Computed properties of SrFe2ZrO6 (R32)

The starting structure is that of LaAlO3 (R-3c), with Al replaced by Fe and La replaced by equal parts of Sr and Zr in one ordered arrangement.

How was it computed?
Structure relaxed by PBE in the program VASP. Also run on that structure: the hybrid HSEsol (VASP). Relaxed separately: the machine-learned potential CHGNet 0.3.0.

Computing times, on virtual CPUs of a shared server
Method | k-points | One run
PBE (VASP) | 6×6×6 | 4 min on 2 CPUs
r2SCAN (VASP) | 6×6×6 | 3.1 min on 6 CPUs
HSEsol (VASP) | 3×3×3 | 15 min on 6 CPUs
CHGNet 0.3.0 | n/a | under 1 s on 1 CPU
One run is the wall time to compute the 10-atom cell from scratch, at fixed geometry with those k-points, plus any analysis of its bands, orbitals and charges, which differs between methods.

A machine-learned potential finds that this structure, once disturbed, distorts and gains at least 93 meV per atom. The HSEsol k-mesh misses a band edge, which was reached by a step of 0.12 eV along the PBE bands. Bulk SrFe2ZrO6 was computed with one antiparallel order, which can lower its symmetry. At its relaxed geometry under PBE, the parallel order ends about 240 meV per magnetic atom higher, and no other order was tried.

Where are the atoms?
The crystal is trigonal (R32). Its primitive cell in POSCAR format:
SrFe2ZrO6
1.0
2.7554 1.5908 4.4738
-2.7554 1.5908 4.4738
0 -3.1816 4.4738
O Fe Sr Zr
6 2 1 1
Direct
0.6333 0 0.3667
0 0.3667 0.6333
0.3667 0.6333 0
0.9377 0.5 0.0623
0.0623 0.9377 0.5
0.5 0.0623 0.9377
0.7548 0.7548 0.7548
0.2452 0.2452 0.2452
0.5 0.5 0.5
0 0 0

What is known of its stability?
At 0 K, CHGNet 0.3.0 finds it unstable, with imaginary vibration at the zone centre (down to 266i cm⁻¹).

What does the calculation predict?
Band gap (eV): PBE gives 0.93, HSEsol gives 3.61
Formation energy (eV/atom): PBE gives −2.123
Volume per atom (Å³): PBE gives 11.77, CHGNet 0.3.0 gives 11.85

In PBE the gap is nearly direct; the valence edge is mainly Fe d and O p; the conduction edge is mainly Fe d.